Relaxed structures: AlB5N6

One point defect at a time was put into AlB5N6: B vacancy (site 5 of 5); O interstitial. The perfect cell has 36 atoms. Its lattice was held, and the atoms relaxed.

AlB5N6 (Cm), relaxed in rVV10:
{"group": "Cm", "cell": {"a": 13.089, "b": 2.598, "c": 7.114, "beta": 121.48}, "sites": [["Al", "2a", 0.1014, 0.5, 0.6129], ["B", "2a", 0.0082, 0, 0.1847], ["B", "2a", 0.1887, 0.5, 0.2276], ["B", "2a", 0.3283, 0, 0.8335], ["B", "2a", 0.3632, 0, 0.2611], ["B", "2a", 0.4743, 0.5, 0.7871], ["N", "2a", 0.0017, 0.5, 0.7296], ["N", "2a", 0.1325, 0, 0.2163], ["N", "2a", 0.2067, 0, 0.7088], ["N", "2a", 0.3073, 0.5, 0.2503], ["N", "2a", 0.4037, 0.5, 0.9057], ["N", "2a", 0.484, 0, 0.2825]]}

A neutral B vacancy (site 5 of 5) in AlB5N6 (Cm), 36-atom cell, spin-polarized, relaxed in rVV10:
35
Lattice="-4.0191 0 5.8702 6.5362 -3.8969 0.3331 6.5362 3.8969 0.3331" pbc="T T T"
N 0.861 -0.006 0.625
N 7.402 -1.299 0.958
N 7.397 1.305 0.959
B 1.544 -1.299 1.11
B 1.556 1.299 1.081
B -0.552 -0.001 1.255
B 8.092 0 1.415
B 5.996 -1.299 1.595
B 5.984 1.3 1.588
N 5.404 -2.598 1.904
N 5.404 0 1.904
N 2.669 1.292 1.862
N 5.397 2.598 1.904
N 2.619 -1.299 1.952
N 9.206 0.007 2.195
Al 3.66 -2.6 2.576
Al 3.659 0.002 2.576
Al 3.638 2.598 2.566
N 3.879 -2.59 4.559
N -0.492 -0.014 4.564
N 3.879 -0.008 4.559
N 3.866 2.598 4.563
B 0.966 -0.026 4.736
N 1.755 1.136 4.711
B 5.41 -2.59 4.801
B 5.41 -0.008 4.801
B 5.357 2.598 4.792
N 1.67 -1.299 4.859
N 5.983 -1.299 4.906
N 6.044 1.313 4.897
N 8.291 0.163 5.044
B 3.163 -1.299 5.117
B 3.152 1.309 5.121
B 7.502 1.325 5.069
B 9.688 -0.01 5.455

A neutral O interstitial in AlB5N6 (Cm), 36-atom cell, relaxed in rVV10:
37
Lattice="-4.0191 0 5.8702 6.5362 -3.8969 0.3331 6.5362 3.8969 0.3331" pbc="T T T"
N 0.843 0 0.646
N 7.371 -1.3 0.987
N 7.371 1.3 0.987
B 1.525 -1.297 1.119
B 1.525 1.297 1.119
B -0.544 0 1.328
B 8.106 0 1.415
N 9.588 0 1.527
B 5.984 -1.296 1.659
B 5.984 1.296 1.659
N 5.415 -2.596 1.999
N 2.596 -1.308 1.958
N 5.382 0 1.972
N 2.596 1.308 1.958
N 5.415 2.596 1.999
Al 3.597 -2.629 2.492
Al 3.597 2.629 2.492
Al 3.598 0 2.584
O 8.583 0 2.915
N 3.788 -2.606 4.567
N -0.562 0 4.559
N 3.795 0 4.585
N 3.788 2.606 4.567
B 5.285 -2.601 4.769
B 0.896 0 4.783
B 5.291 0 4.768
B 5.285 2.601 4.769
N 1.586 -1.299 4.893
N 5.977 -1.303 4.872
N 1.586 1.299 4.893
N 5.977 1.303 4.872
B 3.088 -1.303 5.136
B 7.427 -1.303 5.131
B 3.088 1.303 5.136
B 7.427 1.303 5.131
N 8.108 0 5.288
B 9.625 0 5.491
